Relaxed structures: H2NiC2N4

In H2NiC2N4, one Ni atom in 4 was replaced by Ga, Sb or Bi. All runs used one cell of 36 atoms, in which the atoms and the lattice relaxed.

H2NiC2N4 (Pnnm), spin-polarized, relaxed in r2SCAN:
{"group": "Pnnm", "cell": {"a": 6.503, "b": 8.607, "c": 3.237}, "sites": [["C", "4g", 0.1739, 0.3419, 0], ["H", "4g", 0.1971, 0.5658, 0], ["N", "4g", 0.0845, 0.2241, 0], ["N", "4g", 0.2156, 0.9676, 0.5], ["Ni", "2a", 0, 0, 0]]}

H2NiC2N4 (Pnnm), spin-polarized, relaxed in PBEsol:
{"group": "Pnnm", "cell": {"a": 6.431, "b": 8.508, "c": 3.218}, "sites": [["C", "4g", 0.1728, 0.3416, 0], ["H", "4g", 0.1983, 0.5705, 0], ["N", "4g", 0.0833, 0.2208, 0], ["N", "4g", 0.2149, 0.9687, 0.5], ["Ni", "2a", 0, 0, 0]]}

Ga substituting for Ni in H2NiC2N4 (Pnnm), 1 in 4, spin-polarized, relaxed in r2SCAN:
{"group": "C2/m", "cell": {"a": 13.038, "b": 6.626, "c": 8.555, "beta": 90.29}, "sites": [["C", "4i", 0.0821, 0, 0.3453], ["C", "4i", 0.0883, 0.5, 0.3382], ["C", "8j", 0.1632, 0.2382, 0.8418], ["Ga", "2a", 0, 0, 0], ["H", "4i", 0.0986, 0, 0.5695], ["H", "4i", 0.099, 0.5, 0.5638], ["H", "8j", 0.1499, 0.2465, 0.0676], ["N", "4i", 0.0355, 0, 0.2273], ["N", "4i", 0.046, 0.5, 0.217], ["N", "4i", 0.1385, 0, 0.4678], ["N", "4i", 0.1427, 0.5, 0.4656], ["N", "8j", 0.108, 0.228, 0.9679], ["N", "8j", 0.2079, 0.2497, 0.7241], ["Ni", "2b", 0, 0.5, 0], ["Ni", "4f", 0.25, 0.25, 0.5]]}

Ga substituting for Ni in H2NiC2N4 (Pnnm), 1 in 4, spin-polarized, relaxed in PBEsol:
{"group": "C2/m", "cell": {"a": 12.931, "b": 6.582, "c": 8.468, "beta": 90.13}, "sites": [["C", "4i", 0.0815, 0, 0.3491], ["C", "4i", 0.0875, 0.5, 0.3381], ["C", "8j", 0.1642, 0.2401, 0.8409], ["Ga", "2a", 0, 0, 0], ["H", "4i", 0.0993, 0.5, 0.568], ["H", "4i", 0.1005, 0, 0.5774], ["H", "8j", 0.1501, 0.2497, 0.0714], ["N", "4i", 0.0336, 0, 0.2296], ["N", "4i", 0.0452, 0.5, 0.2142], ["N", "4i", 0.1395, 0, 0.4717], ["N", "4i", 0.1427, 0.5, 0.4664], ["N", "8j", 0.1081, 0.2317, 0.9688], ["N", "8j", 0.2093, 0.2508, 0.7206], ["Ni", "2b", 0, 0.5, 0], ["Ni", "4f", 0.25, 0.25, 0.5]]}

Sb substituting for Ni in H2NiC2N4 (Pnnm), 1 in 4, spin-polarized, relaxed in r2SCAN:
{"group": "C2/m", "cell": {"a": 13.582, "b": 6.717, "c": 8.593, "beta": 92.02}, "sites": [["C", "4i", 0.0765, 0, 0.3704], ["C", "4i", 0.0917, 0.5, 0.3372], ["C", "8j", 0.1722, 0.2584, 0.8399], ["H", "4i", 0.1055, 0.5, 0.5615], ["H", "4i", 0.1175, 0, 0.5842], ["H", "8j", 0.1589, 0.2796, 0.064], ["N", "4i", 0.0152, 0, 0.2685], ["N", "4i", 0.0489, 0.5, 0.2163], ["N", "4i", 0.1455, 0, 0.4756], ["N", "4i", 0.1463, 0.5, 0.4644], ["N", "8j", 0.1191, 0.2622, 0.9623], ["N", "8j", 0.215, 0.2536, 0.7239], ["Ni", "2b", 0, 0.5, 0], ["Ni", "4f", 0.25, 0.25, 0.5], ["Sb", "2a", 0, 0, 0]]}

Sb substituting for Ni in H2NiC2N4 (Pnnm), 1 in 4, spin-polarized, relaxed in PBEsol:
{"group": "C2/m", "cell": {"a": 13.424, "b": 6.7, "c": 8.528, "beta": 91.93}, "sites": [["C", "4i", 0.0769, 0, 0.3707], ["C", "4i", 0.0911, 0.5, 0.3356], ["C", "8j", 0.1727, 0.2595, 0.8382], ["H", "4i", 0.1059, 0.5, 0.564], ["H", "4i", 0.1178, 0, 0.5886], ["H", "8j", 0.1599, 0.2809, 0.0666], ["N", "4i", 0.0144, 0, 0.2675], ["N", "4i", 0.0486, 0.5, 0.212], ["N", "4i", 0.1461, 0, 0.4774], ["N", "4i", 0.1463, 0.5, 0.4638], ["N", "8j", 0.1194, 0.2629, 0.9628], ["N", "8j", 0.215, 0.2554, 0.7192], ["Ni", "2b", 0, 0.5, 0], ["Ni", "4f", 0.25, 0.25, 0.5], ["Sb", "2a", 0, 0, 0]]}

Bi substituting for Ni in H2NiC2N4 (Pnnm), 1 in 4, spin-polarized, relaxed in r2SCAN:
{"group": "C2/m", "cell": {"a": 13.736, "b": 6.703, "c": 8.67, "beta": 92.18}, "sites": [["Bi", "2a", 0, 0, 0], ["C", "4i", 0.08, 0, 0.3745], ["C", "4i", 0.0928, 0.5, 0.3323], ["C", "8j", 0.1745, 0.2603, 0.8375], ["H", "4i", 0.105, 0.5, 0.5551], ["H", "4i", 0.12, 0, 0.5867], ["H", "8j", 0.1628, 0.2889, 0.0596], ["N", "4i", 0.0192, 0, 0.2745], ["N", "4i", 0.0511, 0.5, 0.2118], ["N", "4i", 0.146, 0.5, 0.4597], ["N", "4i", 0.1481, 0, 0.4796], ["N", "8j", 0.1235, 0.263, 0.9598], ["N", "8j", 0.2157, 0.2563, 0.7216], ["Ni", "2b", 0, 0.5, 0], ["Ni", "4f", 0.25, 0.25, 0.5]]}

Bi substituting for Ni in H2NiC2N4 (Pnnm), 1 in 4, spin-polarized, relaxed in PBEsol:
{"group": "C2/m", "cell": {"a": 13.533, "b": 6.722, "c": 8.59, "beta": 91.9}, "sites": [["Bi", "2a", 0, 0, 0], ["C", "4i", 0.08, 0, 0.3759], ["C", "4i", 0.0914, 0.5, 0.3324], ["C", "8j", 0.1743, 0.2628, 0.8365], ["H", "4i", 0.1054, 0.5, 0.5593], ["H", "4i", 0.1207, 0, 0.5917], ["H", "8j", 0.1629, 0.2888, 0.0633], ["N", "4i", 0.0178, 0, 0.2745], ["N", "4i", 0.0495, 0.5, 0.2093], ["N", "4i", 0.1457, 0.5, 0.4599], ["N", "4i", 0.149, 0, 0.4816], ["N", "8j", 0.1224, 0.2667, 0.9611], ["N", "8j", 0.2153, 0.2583, 0.7174], ["Ni", "2b", 0, 0.5, 0], ["Ni", "4f", 0.25, 0.25, 0.5]]}
